Trigonal B7N3As2Sb2 from first principles

This crystal was built from B7P3As2Sb2 (R3m; itself made from BP by substitution) by replacing P by N.

Method
VASP relaxed the cell in r2SCAN, with PBE PAW potentials (B, N, As, Sb), a 520 eV cutoff, Gaussian smearing of 0.1 eV. A copy was also relaxed with PBEsol (VASP) and the machine-learned potential PET-MAD-S 1.6.

Computing times, on virtual CPUs of a shared Intel Xeon server
Method | k-points | One run
r2SCAN (VASP) | 10×10×10 | 2.6 min on 8 CPUs
PBEsol (VASP) | 10×10×10 | 5.4 min on 2 CPUs
revTPSS (VASP) | 10×10×10 | 22 min on 2 CPUs
TASK (VASP) | 10×10×10 | 7.4 min on 2 CPUs
HSE06 (VASP) | 10×10×10 | 3.8 h on 16 CPUs
PET-MAD-S 1.6 | n/a | under 1 s on 1 CPU
One run is the wall time to compute the 14-atom cell from scratch, at fixed geometry with those k-points, plus any analysis of its bands, orbitals and charges, which differs between methods. HSE06 (VASP) takes its exact exchange from every second k-point along each axis.

A machine-learned potential finds that this structure, once disturbed, distorts and gains at least 392 meV per atom. The density of states is a broadened average over interpolated bands, and can be 20% or more from the value at the Fermi level itself.

Structure
data_B7N3As2Sb2
_symmetry_space_group_name_H-M 'R3m'
_symmetry_Int_Tables_number 160
_cell_length_a 3.227
_cell_length_b 3.227
_cell_length_c 54.544
_cell_angle_alpha 90
_cell_angle_beta 90
_cell_angle_gamma 120
loop_
_atom_site_label
_atom_site_fract_x
_atom_site_fract_y
_atom_site_fract_z
B1 0 0 0.9987
B2 0 0 0.7014
B3 0 0 0.4188
B4 0 0 0.145
B5 0 0 0.8714
B6 0 0 0.5756
B7 0 0 0.2937
N1 0 0 0.0261
N2 0 0 0.8993
N3 0 0 0.3222
As1 0 0 0.739
As2 0 0 0.6128
Sb1 0 0 0.4606
Sb2 0 0 0.1854

Properties
Method | Formation energy (eV/atom) | Volume per atom (Å³) | Density of states within 0.4 eV of E_F (states/eV per atom)
r2SCAN | 0.417 | 11.72 | 0.09
PBEsol | 0.400 | 11.47 | 0.14
PET-MAD-S 1.6 | 0.388 | 11.68 | n/a

It has no band gap in r2SCAN. It has none in HSE06 either.

Stability
At 0 K, PET-MAD-S 1.6 finds it unstable, with imaginary vibration at the zone centre (down to 42i cm⁻¹). In r2SCAN it is unstable against its elements.